Relaxed structures: TaVS2

In TaVS2, every S atom was replaced by Se or Te. Each began in the structure of TaVS2, and the atoms and the lattice relaxed within its symmetry.

TaVSe2 (R-3m), held on the lattice of TaVS2, relaxed in PBEsol (GPAW):
{"group": "R-3m", "cell": {"a": 3.049, "c": 21.263}, "sites": [["Se", "6c", 0, 0, 0.2451], ["Ta", "3a", 0, 0, 0], ["V", "3b", 0, 0, 0.5]]}
